Relaxed structures: MgFeC2O6

In MgFeC2O6, every Fe atom was replaced by Ni or Cd. Each began in the structure of MgFeC2O6, and the atoms and the lattice relaxed within its symmetry.

MgFeC2O6 (R-3), spin-polarized, relaxed in PBEsol (VASP):
{"group": "R-3", "cell": {"a": 4.663, "c": 14.904}, "sites": [["C", "6c", 0, 0, 0.2503], ["Fe", "3b", 0, 0, 0.5], ["Mg", "3a", 0, 0, 0], ["O", "18f", 0.0042, 0.7245, 0.7496]]}

MgFeC2O6 (R-3), spin-polarized, relaxed in BLYP (SIESTA):
{"group": "R-3", "cell": {"a": 4.748, "c": 15.43}, "sites": [["C", "6c", 0, 0, 0.251], ["Fe", "3b", 0, 0, 0.5], ["Mg", "3a", 0, 0, 0], ["O", "18f", 0.0049, 0.7258, 0.7491]]}

MgNiC2O6 (R-3), spin-polarized, relaxed in PBEsol (VASP):
{"group": "R-3", "cell": {"a": 4.615, "c": 14.674}, "sites": [["C", "6c", 0, 0, 0.248], ["Mg", "3a", 0, 0, 0], ["Ni", "3b", 0, 0, 0.5], ["O", "18f", 0.0021, 0.2812, 0.2486]]}

MgNiC2O6 (R-3), spin-polarized, relaxed in BLYP (SIESTA):
{"group": "R-3", "cell": {"a": 4.707, "c": 15.184}, "sites": [["C", "6c", 0, 0, 0.2489], ["Mg", "3a", 0, 0, 0], ["Ni", "3b", 0, 0, 0.5], ["O", "18f", 0.0003, 0.2789, 0.2493]]}

MgCdC2O6 (R-3), relaxed in BLYP (SIESTA):
{"group": "R-3", "cell": {"a": 4.881, "c": 16.005}, "sites": [["C", "6c", 0, 0, 0.2555], ["Cd", "3b", 0, 0, 0.5], ["Mg", "3a", 0, 0, 0], ["O", "18f", 0.0288, 0.7465, 0.7451]]}

MgCdC2O6 (R-3), held on the lattice of MgFeC2O6, relaxed in r2SCAN (VASP):
{"group": "R-3", "cell": {"a": 4.666, "c": 14.974}, "sites": [["C", "6c", 0, 0, 0.2555], ["Cd", "3b", 0, 0, 0.5], ["Mg", "3a", 0, 0, 0], ["O", "18f", 0.0323, 0.7433, 0.7451]]}

MgCdC2O6 (R-3), held on the lattice of MgFeC2O6, relaxed in PBEsol (VASP):
{"group": "R-3", "cell": {"a": 4.663, "c": 14.904}, "sites": [["C", "6c", 0, 0, 0.2551], ["Cd", "3b", 0, 0, 0.5], ["Mg", "3a", 0, 0, 0], ["O", "18f", 0.0307, 0.2891, 0.7454]]}

MgCdC2O6 (R-3), held on the lattice of MgFeC2O6, relaxed in BLYP (SIESTA):
{"group": "R-3", "cell": {"a": 4.748, "c": 15.43}, "sites": [["C", "6c", 0, 0, 0.2556], ["Cd", "3b", 0, 0, 0.5], ["Mg", "3a", 0, 0, 0], ["O", "18f", 0.0302, 0.2882, 0.7451]]}
